Relaxed structures: CaNi4O8

A uniaxial stress strained CaNi4O8 along [0001]. Positive strain is tensile. The atoms and the rest of the lattice relaxed, so that the only stress is the imposed one.

CaNi4O8 (R-3m), spin-polarized, relaxed in HISS:
{"group": "R-3m", "cell": {"a": 5.607, "c": 16.785}, "sites": [["Ca", "3a", 0, 0, 0], ["Ni", "3b", 0, 0, 0.5], ["Ni", "9d", 0, 0.5, 0.5], ["O", "6c", 0, 0, 0.2217], ["O", "18h", 0.0251, 0.5126, 0.7752]]}

CaNi4O8 (R-3m), -0.5% uniaxial strain along [0001], spin-polarized, relaxed in r2SCAN:
{"group": "R-3m", "cell": {"a": 5.661, "c": 16.609}, "sites": [["Ca", "3a", 0, 0, 0], ["Ni", "3b", 0, 0, 0.5], ["Ni", "9d", 0, 0.5, 0.5], ["O", "6c", 0, 0, 0.2238], ["O", "18h", 0.0195, 0.5098, 0.7741]]}

CaNi4O8 (R-3m), -0.5% uniaxial strain along [0001], spin-polarized, relaxed in PBEsol:
{"group": "R-3m", "cell": {"a": 5.657, "c": 16.401}, "sites": [["Ca", "3a", 0, 0, 0], ["Ni", "3b", 0, 0, 0.5], ["Ni", "9d", 0, 0.5, 0.5], ["O", "6c", 0, 0, 0.2244], ["O", "18h", 0.0141, 0.507, 0.7739]]}

CaNi4O8 (R-3m), -0.5% uniaxial strain along [0001], spin-polarized, relaxed in HISS:
{"group": "R-3m", "cell": {"a": 5.61, "c": 16.698}, "sites": [["Ca", "3a", 0, 0, 0], ["Ni", "3b", 0, 0, 0.5], ["Ni", "9d", 0, 0.5, 0.5], ["O", "6c", 0, 0, 0.222], ["O", "18h", 0.025, 0.5125, 0.7751]]}

CaNi4O8 (R-3m), -0.5% uniaxial strain along [0001], spin-polarized, relaxed in HSE06:
{"group": "R-3m", "cell": {"a": 5.642, "c": 16.703}, "sites": [["Ca", "3a", 0, 0, 0], ["Ni", "3b", 0, 0, 0.5], ["Ni", "9d", 0, 0.5, 0.5], ["O", "6c", 0, 0, 0.2226], ["O", "18h", 0.0237, 0.5118, 0.7746]]}

CaNi4O8 (R-3m), -1% uniaxial strain along [0001], spin-polarized, relaxed in r2SCAN:
{"group": "R-3m", "cell": {"a": 5.664, "c": 16.525}, "sites": [["Ca", "3a", 0, 0, 0], ["Ni", "3b", 0, 0, 0.5], ["Ni", "9d", 0, 0.5, 0.5], ["O", "6c", 0, 0, 0.2241], ["O", "18h", 0.0194, 0.5097, 0.7739]]}

CaNi4O8 (R-3m), -1% uniaxial strain along [0001], spin-polarized, relaxed in PBEsol:
{"group": "R-3m", "cell": {"a": 5.66, "c": 16.319}, "sites": [["Ca", "3a", 0, 0, 0], ["Ni", "3b", 0, 0, 0.5], ["Ni", "9d", 0, 0.5, 0.5], ["O", "6c", 0, 0, 0.2246], ["O", "18h", 0.0139, 0.5069, 0.7738]]}

CaNi4O8 (R-3m), -1% uniaxial strain along [0001], spin-polarized, relaxed in HISS:
{"group": "R-3m", "cell": {"a": 5.614, "c": 16.614}, "sites": [["Ca", "3a", 0, 0, 0], ["Ni", "3b", 0, 0, 0.5], ["Ni", "9d", 0, 0.5, 0.5], ["O", "6c", 0, 0, 0.2223], ["O", "18h", 0.0249, 0.5125, 0.7749]]}

CaNi4O8 (R-3m), -1% uniaxial strain along [0001], spin-polarized, relaxed in HSE06:
{"group": "R-3m", "cell": {"a": 5.646, "c": 16.619}, "sites": [["Ca", "3a", 0, 0, 0], ["Ni", "3b", 0, 0, 0.5], ["Ni", "9d", 0, 0.5, 0.5], ["O", "6c", 0, 0, 0.2229], ["O", "18h", 0.0236, 0.5118, 0.7744]]}

CaNi4O8 (R-3m), -1.5% uniaxial strain along [0001], spin-polarized, relaxed in r2SCAN:
{"group": "R-3m", "cell": {"a": 5.668, "c": 16.442}, "sites": [["Ca", "3a", 0, 0, 0], ["Ni", "3b", 0, 0, 0.5], ["Ni", "9d", 0, 0.5, 0.5], ["O", "6c", 0, 0, 0.2244], ["O", "18h", 0.0192, 0.5096, 0.7738]]}

CaNi4O8 (R-3m), -1.5% uniaxial strain along [0001], spin-polarized, relaxed in PBEsol:
{"group": "R-3m", "cell": {"a": 5.664, "c": 16.236}, "sites": [["Ca", "3a", 0, 0, 0], ["Ni", "3b", 0, 0, 0.5], ["Ni", "9d", 0, 0.5, 0.5], ["O", "6c", 0, 0, 0.2249], ["O", "18h", 0.0136, 0.5068, 0.7737]]}

CaNi4O8 (R-3m), -1.5% uniaxial strain along [0001], spin-polarized, relaxed in HISS:
{"group": "R-3m", "cell": {"a": 5.617, "c": 16.531}, "sites": [["Ca", "3a", 0, 0, 0], ["Ni", "3b", 0, 0, 0.5], ["Ni", "9d", 0, 0.5, 0.5], ["O", "6c", 0, 0, 0.2225], ["O", "18h", 0.0248, 0.5124, 0.7748]]}

CaNi4O8 (R-3m), -1.5% uniaxial strain along [0001], spin-polarized, relaxed in HSE06:
{"group": "R-3m", "cell": {"a": 5.649, "c": 16.535}, "sites": [["Ca", "3a", 0, 0, 0], ["Ni", "3b", 0, 0, 0.5], ["Ni", "9d", 0, 0.5, 0.5], ["O", "6c", 0, 0, 0.2232], ["O", "18h", 0.0234, 0.5117, 0.7743]]}

CaNi4O8 (R-3m), -1.5% uniaxial strain along [0001], other dimensions held, spin-polarized, relaxed in r2SCAN:
{"group": "R-3m", "cell": {"a": 5.657, "c": 16.442}, "sites": [["Ca", "3a", 0, 0, 0], ["Ni", "3b", 0, 0, 0.5], ["Ni", "9d", 0, 0.5, 0.5], ["O", "6c", 0, 0, 0.2245], ["O", "18h", 0.019, 0.5095, 0.7737]]}

CaNi4O8 (R-3m), -1.5% uniaxial strain along [0001], other dimensions held, spin-polarized, relaxed in PBEsol:
{"group": "R-3m", "cell": {"a": 5.653, "c": 16.236}, "sites": [["Ca", "3a", 0, 0, 0], ["Ni", "3b", 0, 0, 0.5], ["Ni", "9d", 0, 0.5, 0.5], ["O", "6c", 0, 0, 0.225], ["O", "18h", 0.0134, 0.5067, 0.7736]]}

CaNi4O8 (R-3m), -1.5% uniaxial strain along [0001], other dimensions held, spin-polarized, relaxed in HISS:
{"group": "R-3m", "cell": {"a": 5.608, "c": 16.531}, "sites": [["Ca", "3a", 0, 0, 0], ["Ni", "3b", 0, 0, 0.5], ["Ni", "9d", 0, 0.5, 0.5], ["O", "6c", 0, 0, 0.2226], ["O", "18h", 0.0247, 0.5123, 0.7747]]}

CaNi4O8 (R-3m), -1.5% uniaxial strain along [0001], other dimensions held, spin-polarized, relaxed in HSE06:
{"group": "R-3m", "cell": {"a": 5.639, "c": 16.535}, "sites": [["Ca", "3a", 0, 0, 0], ["Ni", "3b", 0, 0, 0.5], ["Ni", "9d", 0, 0.5, 0.5], ["O", "6c", 0, 0, 0.2233], ["O", "18h", 0.0233, 0.5116, 0.7742]]}
